Relaxed structures: Ru2AgCu3

Films of Ru2AgCu3 with (010) faces were cut to different thicknesses. Each has the bulk's composition, and bare surfaces. Indices refer to the conventional cell of the ordered crystal (Amm2). The in-plane lattice was held at the bulk's, and all atoms relaxed.

Ru2AgCu3 (Amm2), relaxed in PBEsol:
{"group": "Amm2", "cell": {"a": 4.429, "b": 2.515, "c": 14.177}, "sites": [["Ag", "2b", 0.5, 0, 0.4481], ["Cu", "2a", 0, 0, 0.2178], ["Cu", "2a", 0, 0, 0.5572], ["Cu", "2b", 0.5, 0, 0.7778], ["Ru", "2a", 0, 0, 0.8785], ["Ru", "2b", 0.5, 0, 0.1205]]}

The (010) surface of Ru2AgCu3 (Amm2), 3.8 Å film, relaxed in PBEsol:
18
Lattice="14.177 0 0 0 4.4287 0 0 0 15.5145" pbc="T T F"
Ag 13.462 2.214 6.312
Cu 0.691 0 6.584
Cu 10.254 0 6.582
Cu 3.89 2.214 6.578
Ru 5.18 0 6.692
Ru 8.996 2.214 6.689
Cu 2.845 0 7.757
Cu 7.86 0 7.757
Ru 12.576 0 7.757
Ru 1.613 2.214 7.757
Ag 6.439 2.214 7.757
Cu 11.311 2.214 7.757
Ru 5.18 0 8.823
Ru 8.996 2.214 8.825
Cu 0.691 0 8.93
Cu 10.254 0 8.932
Cu 3.89 2.214 8.937
Ag 13.462 2.214 9.203

The (010) surface of Ru2AgCu3 (Amm2), 3.8 Å film, relaxed in r2SCAN:
18
Lattice="14.3521 0 0 0 4.4526 0 0 0 15.5145" pbc="T T F"
Ag 13.637 2.226 6.288
Cu 0.687 0 6.584
Cu 10.396 0 6.582
Cu 3.92 2.226 6.578
Ru 5.207 0 6.701
Ru 9.137 2.226 6.697
Cu 2.849 0 7.757
Cu 7.977 0 7.757
Ru 12.735 0 7.757
Ru 1.631 2.226 7.757
Ag 6.53 2.226 7.757
Cu 11.476 2.226 7.757
Ru 5.207 0 8.814
Ru 9.137 2.226 8.817
Cu 0.687 0 8.931
Cu 10.396 0 8.932
Cu 3.92 2.226 8.937
Ag 13.637 2.226 9.227

The (010) surface of Ru2AgCu3 (Amm2), 5.0 Å film, relaxed in PBEsol:
24
Lattice="14.177 0 0 0 4.4287 0 0 0 16.7718" pbc="T T F"
Ag 6.302 2.214 5.797
Cu 7.675 0 5.923
Ru 8.885 2.214 6.157
Ru 5.266 0 6.742
Cu 9.997 0 6.734
Cu 11.255 2.214 6.85
Cu 4.217 2.214 7.382
Cu 2.921 0 7.495
Ag 13.687 2.214 7.571
Ru 12.249 0 7.833
Cu 0.636 0 8.302
Ru 9.06 2.214 8.332
Ru 1.971 2.214 8.44
Cu 7.725 0 8.47
Ru 5.161 0 8.938
Ag 6.599 2.214 9.201
Cu 10.009 0 9.277
Cu 11.306 2.214 9.389
Cu 4.166 2.214 9.922
Cu 2.908 0 10.038
Ru 12.354 0 10.029
Ru 1.797 2.214 10.615
Cu 0.587 0 10.849
Ag 13.391 2.214 10.975

The (010) surface of Ru2AgCu3 (Amm2), 5.0 Å film, relaxed in r2SCAN:
24
Lattice="14.3521 0 0 0 4.4526 0 0 0 16.7718" pbc="T T F"
Ag 6.409 2.226 5.786
Cu 7.788 0 6.068
Ru 8.984 2.226 6.325
Ru 5.338 0 6.756
Cu 10.151 0 6.77
Cu 11.36 2.226 6.975
Cu 4.208 2.226 7.216
Cu 2.97 0 7.427
Ag 13.853 2.226 7.381
Ru 12.438 0 7.847
Cu 0.654 0 8.085
Ru 1.961 2.226 8.285
Ru 9.137 2.226 8.487
Cu 7.83 0 8.687
Ru 5.262 0 8.925
Cu 10.146 0 9.345
Ag 6.677 2.226 9.391
Cu 11.384 2.226 9.556
Cu 4.184 2.226 9.797
Cu 2.975 0 10.002
Ru 12.514 0 10.016
Ru 1.808 2.226 10.447
Cu 0.612 0 10.703
Ag 13.585 2.226 10.986

The (010) surface of Ru2AgCu3 (Amm2), 6.3 Å film, relaxed in PBEsol:
30
Lattice="14.177 0 0 0 4.4287 0 0 0 18.029" pbc="T T F"
Ag 13.465 2.214 6.287
Cu 10.236 0 6.641
Cu 3.887 2.214 6.629
Cu 0.666 0 6.68
Ru 5.169 0 6.775
Ru 8.965 2.214 6.756
Ag 6.415 2.214 7.546
Cu 2.919 0 7.701
Cu 7.87 0 7.708
Cu 11.219 2.214 7.677
Ru 12.517 0 7.808
Ru 1.663 2.214 7.816
Cu 0.766 0 9.015
Ru 5.46 0 9.015
Cu 10.177 0 9.015
Cu 3.998 2.214 9.015
Ru 8.819 2.214 9.015
Ag 13.451 2.214 9.015
Ru 12.517 0 10.221
Ru 1.663 2.214 10.213
Cu 2.919 0 10.328
Cu 7.87 0 10.321
Cu 11.219 2.214 10.352
Ag 6.415 2.214 10.483
Cu 0.666 0 11.349
Ru 5.169 0 11.254
Ru 8.965 2.214 11.273
Cu 10.236 0 11.388
Cu 3.887 2.214 11.401
Ag 13.465 2.214 11.742

The (010) surface of Ru2AgCu3 (Amm2), 7.5 Å film, relaxed in PBEsol:
36
Lattice="14.177 0 0 0 4.4287 0 0 0 19.2863" pbc="T T F"
Ag 13.448 2.214 6.439
Cu 3.824 2.214 6.608
Ru 5.11 0 6.693
Ru 9.042 2.214 6.741
Cu 10.287 0 6.75
Cu 0.625 0 6.866
Ag 6.439 2.214 7.148
Cu 7.854 0 7.533
Cu 2.885 0 7.661
Cu 11.245 2.214 7.786
Ru 12.528 0 7.947
Ru 1.638 2.214 7.889
Ru 5.425 0 8.898
Cu 3.975 2.214 9.001
Ru 8.83 2.214 8.971
Cu 10.202 0 9.156
Ag 13.464 2.214 9.242
Cu 0.771 0 9.264
Cu 7.86 0 10.023
Ag 6.376 2.214 10.044
Cu 3.114 0 10.13
Ru 1.742 2.214 10.315
Cu 11.064 2.214 10.285
Ru 12.513 0 10.388
Ru 5.44 0 11.339
Ru 8.726 2.214 11.397
Cu 4.157 2.214 11.5
Cu 9.973 0 11.626
Cu 0.765 0 11.753
Ag 13.528 2.214 12.138
Cu 7.714 0 12.421
Cu 3.198 0 12.536
Ru 1.953 2.214 12.546
Ru 12.198 0 12.593
Cu 10.913 2.214 12.678
Ag 6.36 2.214 12.848

The (010) surface of Ru2AgCu3 (Amm2), 7.5 Å film, relaxed in r2SCAN:
36
Lattice="14.3521 0 0 0 4.4526 0 0 0 19.2863" pbc="T T F"
Ag 13.612 2.226 6.438
Cu 3.869 2.226 6.587
Ru 5.157 0 6.735
Cu 10.396 0 6.786
Ru 9.161 2.226 6.789
Cu 0.61 0 6.88
Ag 6.541 2.226 6.857
Cu 7.918 0 7.524
Cu 2.893 0 7.624
Cu 11.404 2.226 7.812
Ru 1.669 2.226 7.872
Ru 12.667 0 7.953
Ru 5.489 0 8.916
Cu 4.042 2.226 8.974
Ru 8.976 2.226 9.003
Cu 10.327 0 9.19
Cu 0.781 0 9.274
Ag 13.658 2.226 9.287
Cu 7.957 0 10.012
Ag 6.482 2.226 10
Cu 3.151 0 10.097
Ru 1.8 2.226 10.283
Cu 11.218 2.226 10.313
Ru 12.665 0 10.37
Ru 5.491 0 11.333
Ru 8.845 2.226 11.414
Cu 4.228 2.226 11.475
Cu 10.069 0 11.662
Cu 0.742 0 11.763
Cu 7.786 0 12.406
Ag 13.717 2.226 12.429
Cu 3.22 0 12.5
Ru 1.985 2.226 12.498
Ru 12.333 0 12.551
Cu 11.045 2.226 12.699
Ag 6.436 2.226 12.848
